Trigonal Sc6MoO12 from first principles

The starting structure is a calculated one from the Alexandria database (agm003687759).

How was it computed?
Our DFT code relaxed the cell in HSE06, with our DFT code's soft PAW datasets, plane waves to 420 eV, Gaussian smearing of 0.02 eV, and energies, forces and stresses corrected to twice the k-points along each axis by r2SCAN's change. A copy was also relaxed with r2SCAN (our DFT code) and the machine-learned potential PET-OMAD-S.

Computing times, on virtual CPUs of a shared AMD EPYC server
Method | k-points | One run
HSE06 (our DFT code) | 3×3×3 | 36 s on 2 CPUs
r2SCAN (our DFT code) | 4×4×4 | 34 s on 1 CPU
MS-B86bl (VASP) | 4×4×4 | not given
mBJ (VASP) | 4×4×4 | not given
PBEsol0 (our DFT code) | 3×3×3 | 70 s on 1 CPU
PET-OMAD-S | n/a | under 1 s on 1 CPU
One run is the wall time to compute the 19-atom cell from scratch, at fixed geometry with those k-points, plus any analysis of its bands, orbitals and charges, which differs between methods. Semilocal runs correct the energies, forces and stresses of HSE06 (our DFT code) and PBEsol0 (our DFT code) for a coarse k-mesh, and a single run's time leaves them out.

The HSE06 k-mesh is coarse, which can put its gap about 0.05 eV off.

Where are the atoms?
The crystal is trigonal (R-3). Its primitive cell in fractional coordinates:
a, b, c = 6.063, 6.063, 6.063 Å; α, β, γ = 98.95°, 98.95°, 98.95°
O 0.096 0.3031 0.9602
O 0.904 0.6969 0.0398
O 0.3031 0.9602 0.096
O 0.6969 0.0398 0.904
O 0.9602 0.096 0.3031
O 0.0398 0.904 0.6969
O 0.5809 0.8225 0.4117
O 0.4191 0.1775 0.5883
O 0.8225 0.4117 0.5809
O 0.1775 0.5883 0.4191
O 0.4117 0.5809 0.8225
O 0.5883 0.4191 0.1775
Sc 0.3276 0.6105 0.1441
Sc 0.6724 0.3895 0.8559
Sc 0.6105 0.1441 0.3276
Sc 0.3895 0.8559 0.6724
Sc 0.1441 0.3276 0.6105
Sc 0.8559 0.6724 0.3895
Mo 0 0 0

What does the calculation predict?
Method | Band gap (eV) | Formation energy (eV/atom) | Volume per atom (Å³) | Bulk modulus (GPa)
HSE06 | 3.96 | −3.362 | 11.25 | 180
r2SCAN | 2.81 | −3.506 | 11.29 | 179
PET-OMAD-S | n/a | n/a | 11.15 | 169

In HSE06 the gap is indirect.

What is known of its stability?
At 0 K, PBEsol in our DFT code finds no imaginary vibration at the zone centre.